Relaxed structures: Sc4AuAg2Cd

Superlattices of Sc4AuAg2Cd and Sc4AuCu2Cd were built with (0001) interfaces. Each has n planes of Ag and then n of Cu, and n was varied. Indices refer to the conventional cell of the ordered crystal (R-3m). Each stands free: its atoms and lattice relaxed, so the two kinds of layer share one in-plane lattice. The two pure crystals are given unstrained, in the same structure.

Sc4AuAg2Cd (R-3m), relaxed in optPBE-vdW (VASP):
{"group": "R-3m", "cell": {"a": 4.886, "c": 23.932}, "sites": [["Ag", "6c", 0, 0, 0.2437], ["Au", "3a", 0, 0, 0], ["Cd", "3b", 0, 0, 0.5], ["Sc", "6c", 0, 0, 0.1203], ["Sc", "6c", 0, 0, 0.3712]]}

Sc4AuAg2Cd (R-3m), relaxed in r2SCAN+D3(BJ) (our DFT code):
{"group": "R-3m", "cell": {"a": 4.822, "c": 23.603}, "sites": [["Ag", "6c", 0, 0, 0.2434], ["Au", "3a", 0, 0, 0], ["Cd", "3b", 0, 0, 0.5], ["Sc", "6c", 0, 0, 0.1201], ["Sc", "6c", 0, 0, 0.371]]}

Sc4AuAg2Cd (R-3m), relaxed in HSE12s (our DFT code):
{"group": "R-3m", "cell": {"a": 4.885, "c": 23.899}, "sites": [["Ag", "6c", 0, 0, 0.2442], ["Au", "3a", 0, 0, 0], ["Cd", "3b", 0, 0, 0.5], ["Sc", "6c", 0, 0, 0.12], ["Sc", "6c", 0, 0, 0.3709]]}

Sc4AuCuAgCd (R3m), 1 + 1 superlattice, relaxed in PBEsol (our DFT code):
{"group": "R3m", "cell": {"a": 4.754, "c": 23.298}, "sites": [["Ag", "3a", 0, 0, 0.2456], ["Au", "3a", 0, 0, 0.9971], ["Cd", "3a", 0, 0, 0.5003], ["Cu", "3a", 0, 0, 0.7577], ["Sc", "3a", 0, 0, 0.1176], ["Sc", "3a", 0, 0, 0.3745], ["Sc", "3a", 0, 0, 0.6316], ["Sc", "3a", 0, 0, 0.8755]]}

Sc4AuCuAgCd (R3m), 1 + 1 superlattice, relaxed in optPBE-vdW (VASP):
{"group": "R3m", "cell": {"a": 4.831, "c": 23.681}, "sites": [["Ag", "3a", 0, 0, 0.7549], ["Au", "3a", 0, 0, 0.0023], ["Cd", "3a", 0, 0, 0.4997], ["Cu", "3a", 0, 0, 0.2426], ["Sc", "3a", 0, 0, 0.1242], ["Sc", "3a", 0, 0, 0.3684], ["Sc", "3a", 0, 0, 0.6256], ["Sc", "3a", 0, 0, 0.8823]]}

Sc4AuCuAgCd (R3m), 1 + 1 superlattice, relaxed in r2SCAN+D3(BJ) (our DFT code):
{"group": "R3m", "cell": {"a": 4.764, "c": 23.35}, "sites": [["Ag", "3a", 0, 0, 0.7546], ["Au", "3a", 0, 0, 0.003], ["Cd", "3a", 0, 0, 0.4998], ["Cu", "3a", 0, 0, 0.2419], ["Sc", "3a", 0, 0, 0.1244], ["Sc", "3a", 0, 0, 0.3681], ["Sc", "3a", 0, 0, 0.6256], ["Sc", "3a", 0, 0, 0.8827]]}

Sc4AuCuAgCd (R3m), 1 + 1 superlattice, relaxed in HSE06 (our DFT code):
{"group": "R3m", "cell": {"a": 4.822, "c": 23.614}, "sites": [["Ag", "3a", 0, 0, 0.2458], ["Au", "3a", 0, 0, 0.9978], ["Cd", "3a", 0, 0, 0.4997], ["Cu", "3a", 0, 0, 0.7574], ["Sc", "3a", 0, 0, 0.1177], ["Sc", "3a", 0, 0, 0.3738], ["Sc", "3a", 0, 0, 0.6315], ["Sc", "3a", 0, 0, 0.8763]]}

Sc4AuCuAgCd (R3m), 1 + 1 superlattice, relaxed in HSE12s (our DFT code):
{"group": "R3m", "cell": {"a": 4.835, "c": 23.666}, "sites": [["Ag", "3a", 0, 0, 0.2456], ["Au", "3a", 0, 0, 0.9983], ["Cd", "3a", 0, 0, 0.4998], ["Cu", "3a", 0, 0, 0.7568], ["Sc", "3a", 0, 0, 0.1179], ["Sc", "3a", 0, 0, 0.3735], ["Sc", "3a", 0, 0, 0.6315], ["Sc", "3a", 0, 0, 0.8767]]}

Sc4AuCuAgCd (R-3m), 2 + 2 superlattice, relaxed in PBEsol (our DFT code):
{"group": "R-3m", "cell": {"a": 4.754, "c": 46.641}, "sites": [["Ag", "6c", 0, 0, 0.1267], ["Au", "6c", 0, 0, 0.25], ["Cd", "3a", 0, 0, 0], ["Cd", "3b", 0, 0, 0.5], ["Cu", "6c", 0, 0, 0.3706], ["Sc", "6c", 0, 0, 0.0624], ["Sc", "6c", 0, 0, 0.1896], ["Sc", "6c", 0, 0, 0.3107], ["Sc", "6c", 0, 0, 0.4337]]}

Sc4AuCuAgCd (R-3m), 2 + 2 superlattice, relaxed in optPBE-vdW (VASP):
{"group": "R-3m", "cell": {"a": 4.83, "c": 47.402}, "sites": [["Ag", "6c", 0, 0, 0.3729], ["Au", "6c", 0, 0, 0.2496], ["Cd", "3a", 0, 0, 0], ["Cd", "3b", 0, 0, 0.5], ["Cu", "6c", 0, 0, 0.1291], ["Sc", "6c", 0, 0, 0.0662], ["Sc", "6c", 0, 0, 0.1892], ["Sc", "6c", 0, 0, 0.3102], ["Sc", "6c", 0, 0, 0.4376]]}

Sc4AuCuAgCd (R-3m), 2 + 2 superlattice, relaxed in r2SCAN+D3(BJ) (our DFT code):
{"group": "R-3m", "cell": {"a": 4.764, "c": 46.728}, "sites": [["Ag", "6c", 0, 0, 0.1269], ["Au", "6c", 0, 0, 0.2501], ["Cd", "3a", 0, 0, 0], ["Cd", "3b", 0, 0, 0.5], ["Cu", "6c", 0, 0, 0.3706], ["Sc", "6c", 0, 0, 0.0624], ["Sc", "6c", 0, 0, 0.1898], ["Sc", "6c", 0, 0, 0.3107], ["Sc", "6c", 0, 0, 0.4336]]}

Sc4AuCuAgCd (R-3m), 2 + 2 superlattice, relaxed in HSE06 (our DFT code):
{"group": "R-3m", "cell": {"a": 4.821, "c": 47.275}, "sites": [["Ag", "6c", 0, 0, 0.3735], ["Au", "6c", 0, 0, 0.2501], ["Cd", "3a", 0, 0, 0], ["Cd", "3b", 0, 0, 0.5], ["Cu", "6c", 0, 0, 0.1293], ["Sc", "6c", 0, 0, 0.0663], ["Sc", "6c", 0, 0, 0.1895], ["Sc", "6c", 0, 0, 0.3102], ["Sc", "6c", 0, 0, 0.4374]]}

Sc4AuCuAgCd (R-3m), 2 + 2 superlattice, relaxed in HSE12s (our DFT code):
{"group": "R-3m", "cell": {"a": 4.834, "c": 47.352}, "sites": [["Ag", "6c", 0, 0, 0.3733], ["Au", "6c", 0, 0, 0.2499], ["Cd", "3a", 0, 0, 0], ["Cd", "3b", 0, 0, 0.5], ["Cu", "6c", 0, 0, 0.129], ["Sc", "6c", 0, 0, 0.0662], ["Sc", "6c", 0, 0, 0.1895], ["Sc", "6c", 0, 0, 0.3101], ["Sc", "6c", 0, 0, 0.4372]]}

Sc4AuCu2Cd (R-3m), relaxed in PBEsol (our DFT code):
{"group": "R-3m", "cell": {"a": 4.697, "c": 23.068}, "sites": [["Au", "3a", 0, 0, 0], ["Cd", "3b", 0, 0, 0.5], ["Cu", "6c", 0, 0, 0.2436], ["Sc", "6c", 0, 0, 0.1214], ["Sc", "6c", 0, 0, 0.372]]}

Sc4AuCu2Cd (R-3m), relaxed in optPBE-vdW (VASP):
{"group": "R-3m", "cell": {"a": 4.773, "c": 23.458}, "sites": [["Au", "3a", 0, 0, 0], ["Cd", "3b", 0, 0, 0.5], ["Cu", "6c", 0, 0, 0.2434], ["Sc", "6c", 0, 0, 0.1212], ["Sc", "6c", 0, 0, 0.372]]}

Sc4AuCu2Cd (R-3m), relaxed in r2SCAN+D3(BJ) (our DFT code):
{"group": "R-3m", "cell": {"a": 4.706, "c": 23.102}, "sites": [["Au", "3a", 0, 0, 0], ["Cd", "3b", 0, 0, 0.5], ["Cu", "6c", 0, 0, 0.2434], ["Sc", "6c", 0, 0, 0.1212], ["Sc", "6c", 0, 0, 0.3719]]}

Sc4AuCu2Cd (R-3m), relaxed in HSE06 (our DFT code):
{"group": "R-3m", "cell": {"a": 4.769, "c": 23.385}, "sites": [["Au", "3a", 0, 0, 0], ["Cd", "3b", 0, 0, 0.5], ["Cu", "6c", 0, 0, 0.244], ["Sc", "6c", 0, 0, 0.1209], ["Sc", "6c", 0, 0, 0.3716]]}

Sc4AuCu2Cd (R-3m), relaxed in HSE12s (our DFT code):
{"group": "R-3m", "cell": {"a": 4.783, "c": 23.431}, "sites": [["Au", "3a", 0, 0, 0], ["Cd", "3b", 0, 0, 0.5], ["Cu", "6c", 0, 0, 0.2443], ["Sc", "6c", 0, 0, 0.1208], ["Sc", "6c", 0, 0, 0.3714]]}
